Computed properties of Co2Nb3Ge4 (C2/m)

Co2Nb3Ge4 was derived from Co2Hf3Ge4 (C2/m) by replacing Hf by Nb.

How was it computed?
PBEsol: plane-wave DFT (our DFT code), gave the structure
HSE06: hybrid DFT (our DFT code), relaxed for itself
PET-OMat-S: machine-learned potential, relaxed for itself

Computing times, on virtual CPUs of a shared AMD EPYC server
Method | k-points | One run
PBEsol (our DFT code) | 9×9×5 | 1.7 min on 2 CPUs
r2SCAN (VASP) | 9×9×5 | not given
HSE06 (our DFT code) | 9×9×5 | 2 min on 16 CPUs
PET-OMat-S | n/a | under 1 s on 1 CPU
PBEsol+DMFT (w2dynamics) | 10×10×6 | not given
One run is the wall time to compute the 9-atom cell from scratch, at fixed geometry with those k-points, plus any analysis of its bands, orbitals and charges, which differs between methods. DMFT's k-points and times are for primitive cells, which can have fewer atoms, and one run covers its bands and all the iterations of its loop.

A machine-learned potential finds that this structure, once disturbed, distorts and gains at least 27 meV per atom. HSE06 tends to make a metal's bands too wide and its moments too large, so a GGA is often nearer to measurement. Bulk Co2Nb3Ge4 was computed with parallel spins. At its relaxed geometry under PBEsol, one antiparallel start ends within 15 meV per magnetic atom, so the true order is left open.

Where are the atoms?
The crystal is monoclinic (C2/m). Its primitive cell in extended XYZ format, in Å:
9
Lattice="4.9365 -1.9439 -0.0493 4.9365 1.9439 -0.0493 -2.5879 0 6.9631" pbc="T T T"
Co 1.389 0 4.393
Co 5.896 0 2.472
Ge -0.201 0 2.716
Ge 7.486 0 4.149
Ge 0.52 0 6.444
Ge 6.765 0 0.421
Nb 0 0 0
Nb 2.942 0 2.132
Nb 4.343 0 4.733

What does the calculation predict?
Method | Formation energy (eV/atom) | Spin moment per atom (μB) | Volume per atom (Å³) | Bulk modulus (GPa)
PBEsol | −0.303 | 0.10 | 14.79 | n/a
HSE06 | n/a | 0.23 | n/a | n/a
PET-OMat-S | −0.227 | n/a | 15.39 | 163

It has no band gap in PBEsol, and the states at the Fermi level are mainly Nb d and Co d. It has none in HSE06 either. Dynamical mean-field theory (PBEsol+DMFT in w2dynamics; U = 7.3 eV and J = 0.88 eV on Co d; U = 3 eV and J = 0.48 eV on Nb d) describes the paramagnet at 600 K. Such results depend on U and J. The paramagnet is a Fermi liquid. It has a mass enhancement of 1.4 and no large unscreened d moment.

What is known of its stability?
At 0 K, PBEsol finds no imaginary vibration at the zone centre, though PET-OMat-S finds it unstable, with imaginary vibration in a supercell of 72 atoms (down to 31i cm⁻¹).